Relaxed structures: GdAu2Si2

Films of GdAu2Si2 with (100) faces were cut to different thicknesses. Each has the bulk's composition, and bare surfaces. The in-plane lattice was held at the bulk's, and all atoms relaxed.

GdAu2Si2 (I4/mmm), spin-polarized, relaxed in PBEsol:
{"group": "I4/mmm", "cell": {"a": 4.232, "c": 10.145}, "sites": [["Au", "4d", 0, 0.5, 0.25], ["Gd", "2a", 0, 0, 0], ["Si", "4e", 0, 0, 0.3869]]}

GdAu2Si2 (I4/mmm), spin-polarized, relaxed in r2SCAN:
{"group": "I4/mmm", "cell": {"a": 4.267, "c": 10.19}, "sites": [["Au", "4d", 0, 0.5, 0.25], ["Gd", "2a", 0, 0, 0], ["Si", "4e", 0, 0, 0.3871]]}

The (100) surface of GdAu2Si2 (I4/mmm), 4.2 Å film, spin-polarized, relaxed in PBEsol:
10
Lattice="10.1452 0 0 0 4.2319 0 0 0 15.116" pbc="T T F"
Au 2.559 0 6.418
Au 7.586 0 6.418
Si 1.273 2.116 6.517
Si 8.872 2.116 6.517
Gd 5.073 2.116 6.904
Gd 0 0 8.212
Si 3.8 0 8.599
Si 6.345 0 8.599
Au 2.513 2.116 8.698
Au 7.632 2.116 8.698

The (100) surface of GdAu2Si2 (I4/mmm), 4.2 Å film, spin-polarized, relaxed in r2SCAN:
10
Lattice="10.1914 0 0 0 4.2663 0 0 0 15.116" pbc="T T F"
Au 2.575 0 6.398
Au 7.616 0 6.398
Si 1.288 2.133 6.518
Si 8.904 2.133 6.518
Gd 5.096 2.133 6.903
Gd 0 0 8.213
Si 3.808 0 8.598
Si 6.383 0 8.598
Au 2.521 2.133 8.718
Au 7.671 2.133 8.718

The (100) surface of GdAu2Si2 (I4/mmm), 6.3 Å film, spin-polarized, relaxed in PBEsol:
15
Lattice="10.1452 0 0 0 4.2319 0 0 0 17.232" pbc="T T F"
Si 1.183 2.116 6.315
Si 8.962 2.116 6.315
Au 2.448 0 6.527
Au 7.697 0 6.527
Gd 5.073 2.116 6.758
Gd 0 0 8.616
Si 3.89 0 8.616
Si 6.255 0 8.616
Au 2.384 2.116 8.616
Au 7.761 2.116 8.616
Gd 5.073 2.116 10.474
Au 2.448 0 10.705
Au 7.697 0 10.705
Si 1.183 2.116 10.917
Si 8.962 2.116 10.917

The (100) surface of GdAu2Si2 (I4/mmm), 6.3 Å film, spin-polarized, relaxed in r2SCAN:
15
Lattice="10.1914 0 0 0 4.2663 0 0 0 17.232" pbc="T T F"
Si 1.183 2.133 6.284
Si 9.008 2.133 6.284
Au 2.435 0 6.52
Au 7.756 0 6.52
Gd 5.096 2.133 6.807
Gd 0 0 8.616
Si 3.909 0 8.616
Si 6.282 0 8.616
Au 2.348 2.133 8.616
Au 7.843 2.133 8.616
Gd 5.096 2.133 10.425
Au 2.435 0 10.712
Au 7.756 0 10.712
Si 1.183 2.133 10.948
Si 9.008 2.133 10.948

The (100) surface of GdAu2Si2 (I4/mmm), 8.5 Å film, spin-polarized, relaxed in PBEsol:
20
Lattice="10.1452 0 0 0 4.2319 0 0 0 19.348" pbc="T T F"
Si 1.178 2.116 6.376
Si 8.967 2.116 6.376
Au 2.411 0 6.52
Au 7.734 0 6.52
Gd 5.073 2.116 6.73
Si 3.913 0 8.528
Si 6.232 0 8.528
Gd 0 0 8.72
Au 2.439 2.116 8.654
Au 7.706 2.116 8.654
Gd 5.073 2.116 10.628
Au 2.634 0 10.694
Au 7.512 0 10.694
Si 1.16 2.116 10.82
Si 8.986 2.116 10.82
Gd 0 0 12.618
Au 2.662 2.116 12.828
Au 7.483 2.116 12.828
Si 3.894 0 12.972
Si 6.251 0 12.972

The (100) surface of GdAu2Si2 (I4/mmm), 8.5 Å film, spin-polarized, relaxed in r2SCAN:
20
Lattice="10.1914 0 0 0 4.2663 0 0 0 19.348" pbc="T T F"
Si 1.177 2.133 6.345
Si 9.014 2.133 6.345
Au 2.406 0 6.499
Au 7.785 0 6.499
Gd 5.096 2.133 6.729
Si 3.938 0 8.535
Si 6.254 0 8.535
Au 2.447 2.133 8.634
Au 7.744 2.133 8.634
Gd 0 0 8.68
Au 2.649 0 10.714
Au 7.543 0 10.714
Gd 5.096 2.133 10.668
Si 1.158 2.133 10.813
Si 9.033 2.133 10.813
Gd 0 0 12.619
Au 2.689 2.133 12.849
Au 7.502 2.133 12.849
Si 3.919 0 13.003
Si 6.273 0 13.003
